Relaxed structures: Sr2RuGa

The amount of Al in Sr2RuGa was varied, by putting it in place of one Ga atom in cells of 28 and 16 atoms. In each cell the atoms and the lattice relaxed.

Sr2RuGa (R3m), relaxed in r2SCAN+D3(BJ)-ATM:
{"group": "R3m", "cell": {"a": 4.261, "c": 24.711}, "sites": [["Ga", "3a", 0, 0, 0.2482], ["Ru", "3a", 0, 0, 0.5817], ["Sr", "3a", 0, 0, 0.0003], ["Sr", "3a", 0, 0, 0.8295]]}

Al substituting for Ga in Sr2RuGa (R3m), 14.3% Al, relaxed in r2SCAN:
{"group": "R3", "cell": {"a": 11.328, "c": 25.0}, "sites": [["Al", "3a", 0, 0, 0.3232], ["Ga", "9b", 0.0475, 0.2382, 0.9899], ["Ga", "9b", 0.1434, 0.715, 0.3231], ["Ru", "3a", 0, 0, 0.9898], ["Ru", "9b", 0.0483, 0.2385, 0.6563], ["Ru", "9b", 0.1439, 0.7141, 0.9897], ["Sr", "3a", 0, 0, 0.5727], ["Sr", "3a", 0, 0, 0.7404], ["Sr", "9b", 0.0477, 0.2396, 0.2385], ["Sr", "9b", 0.048, 0.2399, 0.4079], ["Sr", "9b", 0.1422, 0.7138, 0.7404], ["Sr", "9b", 0.1423, 0.7136, 0.5726]]}

Al substituting for Ga in Sr2RuGa (R3m), 14.3% Al, relaxed in PBEsol:
{"group": "R3", "cell": {"a": 11.282, "c": 24.251}, "sites": [["Al", "3a", 0, 0, 0.6767], ["Ga", "9b", 0.0484, 0.8101, 0.3435], ["Ga", "9b", 0.1426, 0.4285, 0.6767], ["Ru", "3a", 0, 0, 0.0102], ["Ru", "9b", 0.0474, 0.8104, 0.6769], ["Ru", "9b", 0.1432, 0.4283, 0.0104], ["Sr", "3a", 0, 0, 0.2593], ["Sr", "3a", 0, 0, 0.4277], ["Sr", "9b", 0.047, 0.8091, 0.0943], ["Sr", "9b", 0.0472, 0.8089, 0.926], ["Sr", "9b", 0.1413, 0.427, 0.4284], ["Sr", "9b", 0.1414, 0.4267, 0.2586]]}

Al substituting for Ga in Sr2RuGa (R3m), 14.3% Al, relaxed in r2SCAN+D3(BJ)-ATM:
{"group": "R3", "cell": {"a": 11.283, "c": 24.723}, "sites": [["Al", "3a", 0, 0, 0.3232], ["Ga", "9b", 0.0476, 0.2382, 0.9899], ["Ga", "9b", 0.1434, 0.7149, 0.3231], ["Ru", "3a", 0, 0, 0.9899], ["Ru", "9b", 0.0483, 0.2386, 0.6563], ["Ru", "9b", 0.1439, 0.7141, 0.9897], ["Sr", "3a", 0, 0, 0.5716], ["Sr", "3a", 0, 0, 0.7414], ["Sr", "9b", 0.0477, 0.2396, 0.2374], ["Sr", "9b", 0.048, 0.2399, 0.409], ["Sr", "9b", 0.1422, 0.7138, 0.7415], ["Sr", "9b", 0.1423, 0.7136, 0.5715]]}

Al substituting for Ga in Sr2RuGa (R3m), 14.3% Al, relaxed in HSE06:
{"group": "R3", "cell": {"a": 11.314, "c": 25.095}, "sites": [["Al", "3a", 0, 0, 0.0375], ["Ga", "9b", 0.0485, 0.2386, 0.7041], ["Ga", "9b", 0.1432, 0.7144, 0.0374], ["Ru", "3a", 0, 0, 0.7041], ["Ru", "9b", 0.0479, 0.2391, 0.3706], ["Ru", "9b", 0.1446, 0.7135, 0.704], ["Sr", "3a", 0, 0, 0.2873], ["Sr", "3a", 0, 0, 0.4544], ["Sr", "9b", 0.0478, 0.2391, 0.9528], ["Sr", "9b", 0.0479, 0.2393, 0.1221], ["Sr", "9b", 0.1426, 0.7143, 0.4545], ["Sr", "9b", 0.1426, 0.7141, 0.287]]}

Al substituting for Ga in Sr2RuGa (R3m), 25% Al, relaxed in r2SCAN:
{"group": "R3m", "cell": {"a": 8.568, "c": 24.954}, "sites": [["Al", "3a", 0, 0, 0.7483], ["Ga", "9b", 0.0005, 0.5002, 0.7482], ["Ru", "3a", 0, 0, 0.0816], ["Ru", "9b", 0.1679, 0.3358, 0.4151], ["Sr", "3a", 0, 0, 0.3315], ["Sr", "3a", 0, 0, 0.4984], ["Sr", "9b", 0.1676, 0.3352, 0.6635], ["Sr", "9b", 0.1677, 0.3355, 0.833]]}

Al substituting for Ga in Sr2RuGa (R3m), 25% Al, relaxed in PBEsol:
{"group": "R3m", "cell": {"a": 8.525, "c": 24.232}, "sites": [["Al", "3a", 0, 0, 0.7483], ["Ga", "9b", 0.0004, 0.5002, 0.7482], ["Ru", "3a", 0, 0, 0.0816], ["Ru", "9b", 0.1676, 0.3351, 0.4151], ["Sr", "3a", 0, 0, 0.3309], ["Sr", "3a", 0, 0, 0.499], ["Sr", "9b", 0.1676, 0.3352, 0.6631], ["Sr", "9b", 0.1678, 0.3356, 0.8334]]}

Al substituting for Ga in Sr2RuGa (R3m), 25% Al, relaxed in r2SCAN+D3(BJ)-ATM:
{"group": "R3m", "cell": {"a": 8.537, "c": 24.659}, "sites": [["Al", "3a", 0, 0, 0.2517], ["Ga", "9b", 0.1669, 0.3338, 0.5851], ["Ru", "3a", 0, 0, 0.9185], ["Ru", "9b", 0.0026, 0.5013, 0.9182], ["Sr", "3a", 0, 0, 0.5006], ["Sr", "3a", 0, 0, 0.6695], ["Sr", "9b", 0.0018, 0.5009, 0.6708], ["Sr", "9b", 0.0022, 0.5011, 0.4993]]}

Al substituting for Ga in Sr2RuGa (R3m), 25% Al, relaxed in HSE06:
{"group": "R3m", "cell": {"a": 8.559, "c": 24.987}, "sites": [["Al", "3a", 0, 0, 0.7483], ["Ga", "9b", 0, 0.5, 0.7482], ["Ru", "3a", 0, 0, 0.0816], ["Ru", "9b", 0.1691, 0.3383, 0.415], ["Sr", "3a", 0, 0, 0.3318], ["Sr", "3a", 0, 0, 0.498], ["Sr", "9b", 0.1674, 0.3347, 0.6635], ["Sr", "9b", 0.1675, 0.3351, 0.833]]}
